Relaxed structures: Hf2MoRu

Films of Hf2MoRu with (110) faces were cut to different thicknesses. Each has the bulk's composition, and bare surfaces. The in-plane lattice was held at the bulk's, and all atoms relaxed.

The (110) surface of Hf2MoRu (P4/mmm), 4.6 Å film, relaxed in r2SCAN:
8
Lattice="6.6175 0 0 0 4.5954 0 0 0 15.2823" pbc="T T F"
Hf 1.825 2.298 6.403
Hf 4.792 2.298 6.403
Ru 3.309 0 6.685
Mo 0 0 6.966
Mo 0 2.298 8.317
Ru 3.309 2.298 8.597
Hf 1.825 0 8.88
Hf 4.792 0 8.88

The (110) surface of Hf2MoRu (P4/mmm), 4.6 Å film, relaxed in PBEsol:
8
Lattice="6.5587 0 0 0 4.5645 0 0 0 15.2823" pbc="T T F"
Hf 1.794 2.282 6.405
Hf 4.765 2.282 6.405
Ru 3.279 0 6.699
Mo 0 0 6.957
Mo 0 2.282 8.325
Ru 3.279 2.282 8.583
Hf 1.794 0 8.877
Hf 4.765 0 8.877

The (110) surface of Hf2MoRu (P4/mmm), 6.8 Å film, relaxed in r2SCAN:
12
Lattice="6.6175 0 0 0 4.5954 0 0 0 17.5647" pbc="T T F"
Mo 0 0 6.416
Hf 1.687 2.298 6.535
Hf 4.931 2.298 6.535
Ru 3.309 0 6.64
Hf 1.664 0 8.782
Hf 4.954 0 8.782
Mo 0 2.298 8.782
Ru 3.309 2.298 8.782
Ru 3.309 0 10.925
Hf 1.687 2.298 11.03
Hf 4.931 2.298 11.03
Mo 0 0 11.148

The (110) surface of Hf2MoRu (P4/mmm), 6.8 Å film, relaxed in PBEsol:
12
Lattice="6.5587 0 0 0 4.5645 0 0 0 17.5647" pbc="T T F"
Mo 0 0 6.515
Hf 1.681 2.282 6.522
Hf 4.877 2.282 6.522
Ru 3.279 0 6.655
Hf 1.657 0 8.782
Hf 4.902 0 8.782
Mo 0 2.282 8.782
Ru 3.279 2.282 8.782
Ru 3.279 0 10.91
Hf 1.681 2.282 11.042
Hf 4.877 2.282 11.042
Mo 0 0 11.05

The (110) surface of Hf2MoRu (P4/mmm), 9.1 Å film, relaxed in r2SCAN:
16
Lattice="6.6175 0 0 0 4.5954 0 0 0 19.847" pbc="T T F"
Mo 0 0 6.445
Hf 1.703 2.298 6.532
Hf 4.914 2.298 6.532
Ru 3.309 0 6.617
Hf 1.671 0 8.771
Hf 4.947 0 8.771
Mo 0 2.298 8.752
Ru 3.309 2.298 8.754
Mo 0 0 11.095
Ru 3.309 0 11.093
Hf 1.671 2.298 11.076
Hf 4.947 2.298 11.076
Ru 3.309 2.298 13.23
Hf 1.703 0 13.315
Hf 4.914 0 13.315
Mo 0 2.298 13.402

The (110) surface of Hf2MoRu (P4/mmm), 9.1 Å film, relaxed in PBEsol:
16
Lattice="6.5587 0 0 0 4.5645 0 0 0 19.847" pbc="T T F"
Mo 0 0 6.524
Hf 1.689 2.282 6.54
Hf 4.87 2.282 6.54
Ru 3.279 0 6.647
Hf 1.658 0 8.782
Hf 4.901 0 8.782
Mo 0 2.282 8.756
Ru 3.279 2.282 8.757
Mo 0 0 11.091
Ru 3.279 0 11.09
Hf 1.658 2.282 11.065
Hf 4.901 2.282 11.065
Ru 3.279 2.282 13.2
Hf 1.689 0 13.307
Hf 4.87 0 13.307
Mo 0 2.282 13.323

The (110) surface of Hf2MoRu (P4/mmm), 11.4 Å film, relaxed in r2SCAN:
20
Lattice="6.6175 0 0 0 4.5954 0 0 0 22.1293" pbc="T T F"
Mo 0 0 6.452
Hf 1.702 2.298 6.515
Hf 4.916 2.298 6.515
Ru 3.309 0 6.615
Mo 0 2.298 8.744
Ru 3.309 2.298 8.748
Hf 1.675 0 8.767
Hf 4.943 0 8.767
Mo 0 0 11.065
Ru 3.309 0 11.065
Hf 1.679 2.298 11.065
Hf 4.939 2.298 11.065
Hf 1.675 0 13.362
Hf 4.943 0 13.362
Mo 0 2.298 13.385
Ru 3.309 2.298 13.381
Ru 3.309 0 15.514
Hf 1.702 2.298 15.615
Hf 4.916 2.298 15.615
Mo 0 0 15.678

The (110) surface of Hf2MoRu (P4/mmm), 11.4 Å film, relaxed in PBEsol:
20
Lattice="6.5587 0 0 0 4.5645 0 0 0 22.1293" pbc="T T F"
Hf 1.694 2.282 6.527
Hf 4.864 2.282 6.527
Mo 0 0 6.561
Ru 3.279 0 6.652
Mo 0 2.282 8.738
Hf 1.664 0 8.79
Hf 4.895 0 8.79
Ru 3.279 2.282 8.761
Mo 0 0 11.065
Ru 3.279 0 11.065
Hf 1.662 2.282 11.065
Hf 4.897 2.282 11.065
Hf 1.664 0 13.34
Hf 4.895 0 13.34
Mo 0 2.282 13.391
Ru 3.279 2.282 13.368
Ru 3.279 0 15.478
Mo 0 0 15.568
Hf 1.694 2.282 15.603
Hf 4.864 2.282 15.603
